Crystal record: Sc2Au2CuAg (I4/mmm)

Sc2Au2CuAg was built from ScAuAg (P4/mmm) by replacing 50% of the Ag by Cu in an ordered pattern.

We optimised the atoms and lattice with plane-wave r2SCAN, keeping the symmetry. For comparison we relaxed it with the hybrid HSE06, PBEsol and the machine-learned potential PET-MAD-S 1.6.

Computing times, on virtual CPUs of a shared AMD EPYC server
Method | k-points | One run
r2SCAN | 7×7×7 | 81 s on 1 CPU
PBEsol | 7×7×7 | 67 s on 1 CPU
r2SCAN+SOC | 7×7×7 | 66 s on 4 CPUs
HISS | 7×7×7 | 41 s on 16 CPUs
HSE06 | 7×7×7 | 42 s on 16 CPUs
PET-MAD-S 1.6 | n/a | under 1 s on 1 CPU
One run is the wall time to compute the 12-atom cell from scratch, at fixed geometry with those k-points, plus any analysis of its bands, orbitals and charges, which differs between methods.

HSE06 tends to make a metal's bands too wide and its moments too large, so a GGA is often nearer to measurement. The density of states is a broadened average over interpolated bands, and can be 20% or more from the value at the Fermi level itself.

Property | r2SCAN | HSE06 | PBEsol | PET-MAD-S 1.6
Formation energy (eV/atom) | −0.590 | −0.595 | −0.581 | −0.569
Volume per atom (Å³) | 17.54 | 17.71 | 17.10 | 17.66
Bulk modulus (GPa) | n/a | n/a | 124 | 106
Density of states within 0.4 eV of E_F (states/eV per atom) | 0.35 | 0.29 | 0.37 | n/a
Shear modulus (GPa) | n/a | n/a | 46 | 42
Debye temperature from elasticity (K) | n/a | n/a | 270 | 258

It has no band gap in r2SCAN. It has none in HISS or HSE06 either.

At 0 K, r2SCAN finds no imaginary vibration at the zone centre. Its r2SCAN energy of mixing from ScAuAg and ScAuCu in the P4/mmm structure is +14 meV/atom.

The crystal is tetragonal (I4/mmm). Its primitive cell in fractional coordinates:
a, b, c = 4.93, 4.93, 9.337 Å; α, β, γ = 105.31°, 105.31°, 90°
Sc 0 0 0
Sc 0.5 0.5 0
Sc 0.25 0.75 0.5
Sc 0.75 0.25 0.5
Cu 0.1671 0.1671 0.3342
Cu 0.8329 0.8329 0.6658
Ag 0.6706 0.6706 0.3413
Ag 0.3294 0.3294 0.6587
Au 0.0851 0.5851 0.1702
Au 0.5851 0.0851 0.1702
Au 0.4149 0.9149 0.8298
Au 0.9149 0.4149 0.8298